Relaxed structures: Cu4In3Sn

A uniaxial stress strained Cu4In3Sn along [001]. Positive strain is tensile. Indices refer to the conventional cell of the ordered crystal (Pmm2). The atoms and the rest of the lattice relaxed, so that the only stress is the imposed one.

Cu4In3Sn (Pmm2), -2.4% uniaxial strain along [001], relaxed in r2SCAN (VASP):
{"group": "Pmm2", "cell": {"a": 3.526, "b": 4.166, "c": 9.573}, "sites": [["Cu", "1a", 0, 0, 0.4245], ["Cu", "1b", 0, 0.5, 0.5724], ["Cu", "1c", 0.5, 0, 0.9275], ["Cu", "1d", 0.5, 0.5, 0.0756], ["In", "1a", 0, 0, 0.1439], ["In", "1b", 0, 0.5, 0.8519], ["In", "1c", 0.5, 0, 0.65], ["Sn", "1d", 0.5, 0.5, 0.3543]]}

Cu4In3Sn (Pmm2), -2.4% uniaxial strain along [001], relaxed in PBE (GPAW):
{"group": "Pmm2", "cell": {"a": 3.582, "b": 4.19, "c": 9.712}, "sites": [["Cu", "1a", 0, 0, 0.4242], ["Cu", "1b", 0, 0.5, 0.5736], ["Cu", "1c", 0.5, 0, 0.9267], ["Cu", "1d", 0.5, 0.5, 0.0755], ["In", "1a", 0, 0, 0.1443], ["In", "1b", 0, 0.5, 0.8519], ["In", "1c", 0.5, 0, 0.6496], ["Sn", "1d", 0.5, 0.5, 0.3541]]}

Cu4In3Sn (Pmm2), -1.2% uniaxial strain along [001], relaxed in r2SCAN (VASP):
{"group": "Pmm2", "cell": {"a": 3.518, "b": 4.129, "c": 9.691}, "sites": [["Cu", "1a", 0, 0, 0.4241], ["Cu", "1b", 0, 0.5, 0.5729], ["Cu", "1c", 0.5, 0, 0.9271], ["Cu", "1d", 0.5, 0.5, 0.0759], ["In", "1a", 0, 0, 0.1441], ["In", "1b", 0, 0.5, 0.8515], ["In", "1c", 0.5, 0, 0.6504], ["Sn", "1d", 0.5, 0.5, 0.3539]]}

Cu4In3Sn (Pmm2), -1.2% uniaxial strain along [001], relaxed in PBE (GPAW):
{"group": "Pmm2", "cell": {"a": 3.563, "b": 4.168, "c": 9.831}, "sites": [["Cu", "1a", 0, 0, 0.4239], ["Cu", "1b", 0, 0.5, 0.574], ["Cu", "1c", 0.5, 0, 0.9265], ["Cu", "1d", 0.5, 0.5, 0.0758], ["In", "1a", 0, 0, 0.1447], ["In", "1b", 0, 0.5, 0.8514], ["In", "1c", 0.5, 0, 0.6501], ["Sn", "1d", 0.5, 0.5, 0.3536]]}

Cu4In3Sn (Pmm2), +1.2% uniaxial strain along [001], relaxed in r2SCAN (VASP):
{"group": "Pmm2", "cell": {"a": 3.497, "b": 4.084, "c": 9.926}, "sites": [["Cu", "1a", 0, 0, 0.4239], ["Cu", "1b", 0, 0.5, 0.5738], ["Cu", "1c", 0.5, 0, 0.9265], ["Cu", "1d", 0.5, 0.5, 0.0759], ["In", "1a", 0, 0, 0.1451], ["In", "1b", 0, 0.5, 0.8509], ["In", "1c", 0.5, 0, 0.6508], ["Sn", "1d", 0.5, 0.5, 0.3531]]}

Cu4In3Sn (Pmm2), +1.2% uniaxial strain along [001], relaxed in PBE (GPAW):
{"group": "Pmm2", "cell": {"a": 3.533, "b": 4.133, "c": 10.07}, "sites": [["Cu", "1a", 0, 0, 0.4234], ["Cu", "1b", 0, 0.5, 0.5743], ["Cu", "1c", 0.5, 0, 0.9265], ["Cu", "1d", 0.5, 0.5, 0.0761], ["In", "1a", 0, 0, 0.1458], ["In", "1b", 0, 0.5, 0.8507], ["In", "1c", 0.5, 0, 0.6506], ["Sn", "1d", 0.5, 0.5, 0.3528]]}

Cu4In3Sn (Pmm2), +2.4% uniaxial strain along [001], relaxed in r2SCAN (VASP):
{"group": "Pmm2", "cell": {"a": 3.482, "b": 4.07, "c": 10.044}, "sites": [["Cu", "1a", 0, 0, 0.4236], ["Cu", "1b", 0, 0.5, 0.5736], ["Cu", "1c", 0.5, 0, 0.9268], ["Cu", "1d", 0.5, 0.5, 0.0761], ["In", "1a", 0, 0, 0.1458], ["In", "1b", 0, 0.5, 0.8507], ["In", "1c", 0.5, 0, 0.651], ["Sn", "1d", 0.5, 0.5, 0.3526]]}

Cu4In3Sn (Pmm2), +2.4% uniaxial strain along [001], relaxed in PBE (GPAW):
{"group": "Pmm2", "cell": {"a": 3.521, "b": 4.118, "c": 10.189}, "sites": [["Cu", "1a", 0, 0, 0.4232], ["Cu", "1b", 0, 0.5, 0.5741], ["Cu", "1c", 0.5, 0, 0.9265], ["Cu", "1d", 0.5, 0.5, 0.0762], ["In", "1a", 0, 0, 0.1464], ["In", "1b", 0, 0.5, 0.8504], ["In", "1c", 0.5, 0, 0.6507], ["Sn", "1d", 0.5, 0.5, 0.3524]]}

Cu4In3Sn (Pmm2), +2.4% uniaxial strain along [001], other dimensions held, relaxed in r2SCAN (VASP):
{"group": "Pmm2", "cell": {"a": 3.511, "b": 4.102, "c": 10.044}, "sites": [["Cu", "1a", 0, 0, 0.4237], ["Cu", "1b", 0, 0.5, 0.5733], ["Cu", "1c", 0.5, 0, 0.9271], ["Cu", "1d", 0.5, 0.5, 0.0759], ["In", "1a", 0, 0, 0.1452], ["In", "1b", 0, 0.5, 0.8509], ["In", "1c", 0.5, 0, 0.6506], ["Sn", "1d", 0.5, 0.5, 0.3533]]}

Cu4In3Sn (Pmm2), +2.4% uniaxial strain along [001], other dimensions held, relaxed in PBE (GPAW):
{"group": "Pmm2", "cell": {"a": 3.547, "b": 4.148, "c": 10.189}, "sites": [["Cu", "1a", 0, 0, 0.4234], ["Cu", "1b", 0, 0.5, 0.574], ["Cu", "1c", 0.5, 0, 0.9268], ["Cu", "1d", 0.5, 0.5, 0.0759], ["In", "1a", 0, 0, 0.1459], ["In", "1b", 0, 0.5, 0.8507], ["In", "1c", 0.5, 0, 0.6503], ["Sn", "1d", 0.5, 0.5, 0.353]]}
